Relaxed structures: MoCoGa

In MoCoGa, one Mo atom in 8 was replaced by V, W or Re. All runs used one cell of 24 atoms, in which the atoms and the lattice relaxed.

V substituting for Mo in MoCoGa (F-43m), 1 in 8, relaxed in r2SCAN:
{"group": "F-43m", "cell": {"a": 11.144}, "sites": [["Co", "16e", 0.1248, 0.1248, 0.6248], ["Co", "16e", 0.1251, 0.1251, 0.1251], ["Ga", "4c", 0.25, 0.25, 0.25], ["Ga", "4d", 0.25, 0.25, 0.75], ["Ga", "24f", 0, 0, 0.248], ["Mo", "4b", 0, 0, 0.5], ["Mo", "24g", 0, 0.25, 0.25], ["V", "4a", 0, 0, 0]]}

V substituting for Mo in MoCoGa (F-43m), 1 in 8, relaxed in PBEsol:
{"group": "F-43m", "cell": {"a": 11.098}, "sites": [["Co", "16e", 0.1248, 0.1248, 0.6248], ["Co", "16e", 0.1251, 0.1251, 0.1251], ["Ga", "4c", 0.25, 0.25, 0.25], ["Ga", "4d", 0.25, 0.25, 0.75], ["Ga", "24f", 0, 0, 0.248], ["Mo", "4b", 0, 0, 0.5], ["Mo", "24g", 0.0001, 0.25, 0.25], ["V", "4a", 0, 0, 0]]}

V substituting for Mo in MoCoGa (F-43m), 1 in 8, relaxed in r2SCAN+rVV10:
{"group": "F-43m", "cell": {"a": 11.113}, "sites": [["Co", "16e", 0.1248, 0.1248, 0.6248], ["Co", "16e", 0.1251, 0.1251, 0.1251], ["Ga", "4c", 0.25, 0.25, 0.25], ["Ga", "4d", 0.25, 0.25, 0.75], ["Ga", "24f", 0, 0, 0.248], ["Mo", "4b", 0, 0, 0.5], ["Mo", "24g", 0, 0.25, 0.25], ["V", "4a", 0, 0, 0]]}

W substituting for Mo in MoCoGa (F-43m), 1 in 8, relaxed in r2SCAN:
{"group": "F-43m", "cell": {"a": 11.164}, "sites": [["Co", "16e", 0.125, 0.125, 0.625], ["Co", "16e", 0.125, 0.125, 0.125], ["Ga", "4c", 0.25, 0.25, 0.25], ["Ga", "4d", 0.25, 0.25, 0.75], ["Ga", "24f", 0, 0, 0.2499], ["Mo", "4b", 0, 0, 0.5], ["Mo", "24g", 0, 0.25, 0.25], ["W", "4a", 0, 0, 0]]}

W substituting for Mo in MoCoGa (F-43m), 1 in 8, relaxed in PBEsol:
{"group": "F-43m", "cell": {"a": 11.119}, "sites": [["Co", "16e", 0.125, 0.125, 0.625], ["Co", "16e", 0.125, 0.125, 0.125], ["Ga", "4c", 0.25, 0.25, 0.25], ["Ga", "4d", 0.25, 0.25, 0.75], ["Ga", "24f", 0, 0, 0.25], ["Mo", "4b", 0, 0, 0.5], ["Mo", "24g", 0, 0.25, 0.75], ["W", "4a", 0, 0, 0]]}

W substituting for Mo in MoCoGa (F-43m), 1 in 8, relaxed in r2SCAN+rVV10:
{"group": "F-43m", "cell": {"a": 11.135}, "sites": [["Co", "16e", 0.125, 0.125, 0.625], ["Co", "16e", 0.125, 0.125, 0.125], ["Ga", "4c", 0.25, 0.25, 0.25], ["Ga", "4d", 0.25, 0.25, 0.75], ["Ga", "24f", 0, 0, 0.2499], ["Mo", "4b", 0, 0, 0.5], ["Mo", "24g", 0, 0.25, 0.25], ["W", "4a", 0, 0, 0]]}

Re substituting for Mo in MoCoGa (F-43m), 1 in 8, relaxed in r2SCAN:
{"group": "F-43m", "cell": {"a": 11.154}, "sites": [["Co", "16e", 0.1237, 0.1237, 0.1237], ["Co", "16e", 0.1252, 0.1252, 0.6252], ["Ga", "4c", 0.25, 0.25, 0.25], ["Ga", "4d", 0.25, 0.25, 0.75], ["Ga", "24f", 0, 0, 0.2497], ["Mo", "4b", 0, 0, 0.5], ["Mo", "24g", 0.0002, 0.25, 0.75], ["Re", "4a", 0, 0, 0]]}

Re substituting for Mo in MoCoGa (F-43m), 1 in 8, relaxed in PBEsol:
{"group": "F-43m", "cell": {"a": 11.11}, "sites": [["Co", "16e", 0.1238, 0.1238, 0.1238], ["Co", "16e", 0.1251, 0.1251, 0.6251], ["Ga", "4c", 0.25, 0.25, 0.25], ["Ga", "4d", 0.25, 0.25, 0.75], ["Ga", "24f", 0, 0, 0.2499], ["Mo", "4b", 0, 0, 0.5], ["Mo", "24g", 0.0001, 0.25, 0.75], ["Re", "4a", 0, 0, 0]]}

Re substituting for Mo in MoCoGa (F-43m), 1 in 8, relaxed in r2SCAN+rVV10:
{"group": "F-43m", "cell": {"a": 11.124}, "sites": [["Co", "16e", 0.1238, 0.1238, 0.1238], ["Co", "16e", 0.1251, 0.1251, 0.6251], ["Ga", "4c", 0.25, 0.25, 0.25], ["Ga", "4d", 0.25, 0.25, 0.75], ["Ga", "24f", 0, 0, 0.2497], ["Mo", "4b", 0, 0, 0.5], ["Mo", "24g", 0.0001, 0.25, 0.75], ["Re", "4a", 0, 0, 0]]}
